Relaxed structures: Cu2HfP2

In Cu2HfP2, a fraction x of the Cu atoms was replaced by Ag. Every composition used one cell of 10 atoms with 4 of these sites, and the atoms and the lattice relaxed.

Cu2HfP2 (C2/m), relaxed in r2SCAN:
{"group": "C2/m", "cell": {"a": 6.551, "b": 3.782, "c": 6.134, "beta": 90.01}, "sites": [["Cu", "4i", 0.1665, 0.5, 0.6355], ["Hf", "2a", 0, 0, 0], ["P", "4i", 0.1667, 0.5, 0.2472]]}

Cu2HfP2 (C2/m), relaxed in PBEsol:
{"group": "C2/m", "cell": {"a": 6.51, "b": 3.759, "c": 6.066, "beta": 90.05}, "sites": [["Cu", "4i", 0.1664, 0.5, 0.6388], ["Hf", "2a", 0, 0, 0], ["P", "4i", 0.1669, 0.5, 0.2487]]}

Cu3AgHf2P4 (Cm), relaxed in PBEsol:
{"group": "Cm", "cell": {"a": 14.021, "b": 3.806, "c": 6.609, "beta": 118.04}, "sites": [["Ag", "2a", 0.1837, 0, 0.5203], ["Cu", "2a", 0.184, 0.5, 0.0136], ["Cu", "2a", 0.3205, 0, 0.9899], ["Cu", "2a", 0.3224, 0.5, 0.487], ["Hf", "2a", 0.4964, 0.5, 0.9979], ["Hf", "2a", 0.4996, 0, 0.4991], ["P", "2a", 0.1162, 0.5, 0.2676], ["P", "2a", 0.1201, 0, 0.801], ["P", "2a", 0.3754, 0.5, 0.21], ["P", "2a", 0.3818, 0, 0.7137]]}

CuAgHfP2 (Cm), relaxed in r2SCAN:
{"group": "Cm", "cell": {"a": 6.646, "b": 3.834, "c": 6.75, "beta": 90.04}, "sites": [["Ag", "2a", 0.1667, 0.5, 0.3862], ["Cu", "2a", 0.3333, 0, 0.6778], ["Hf", "2a", 0.0003, 0, 0.9879], ["P", "2a", 0.1665, 0.5, 0.7544], ["P", "2a", 0.3333, 0, 0.1937]]}

CuAgHfP2 (Cm), relaxed in PBEsol:
{"group": "Cm", "cell": {"a": 6.616, "b": 3.816, "c": 6.537, "beta": 90.03}, "sites": [["Ag", "2a", 0.1665, 0.5, 0.3807], ["Cu", "2a", 0.3334, 0, 0.6679], ["Hf", "2a", 0.0003, 0, 0.9905], ["P", "2a", 0.1666, 0.5, 0.7565], ["P", "2a", 0.3333, 0, 0.2044]]}

CuAg3Hf2P4 (Cm), relaxed in PBEsol:
{"group": "Cm", "cell": {"a": 14.779, "b": 3.852, "c": 6.664, "beta": 114.59}, "sites": [["Ag", "2a", 0.1884, 0.5, 0.3138], ["Ag", "2a", 0.206, 0, 0.973], ["Ag", "2a", 0.2979, 0, 0.6411], ["Cu", "2a", 0.3492, 0.5, 0.1837], ["Hf", "2a", 0.4956, 0.5, 0.9872], ["Hf", "2a", 0.4957, 0, 0.4773], ["P", "2a", 0.0925, 0.5, 0.8988], ["P", "2a", 0.1052, 0, 0.4286], ["P", "2a", 0.3834, 0, 0.0488], ["P", "2a", 0.3862, 0.5, 0.5476]]}

Ag2HfP2 (C2/m), relaxed in r2SCAN:
{"group": "C2/m", "cell": {"a": 6.874, "b": 3.97, "c": 6.726, "beta": 90.0}, "sites": [["Ag", "4i", 0.1667, 0.5, 0.6247], ["Hf", "2a", 0, 0, 0], ["P", "4i", "1/6", 0.5, 0.2082]]}

Ag2HfP2 (C2/m), relaxed in PBEsol:
{"group": "C2/m", "cell": {"a": 6.838, "b": 3.948, "c": 6.536, "beta": 90.02}, "sites": [["Ag", "4i", 0.1667, 0.5, 0.3694], ["Hf", "2a", 0, 0, 0], ["P", "4i", 0.1667, 0.5, 0.7871]]}
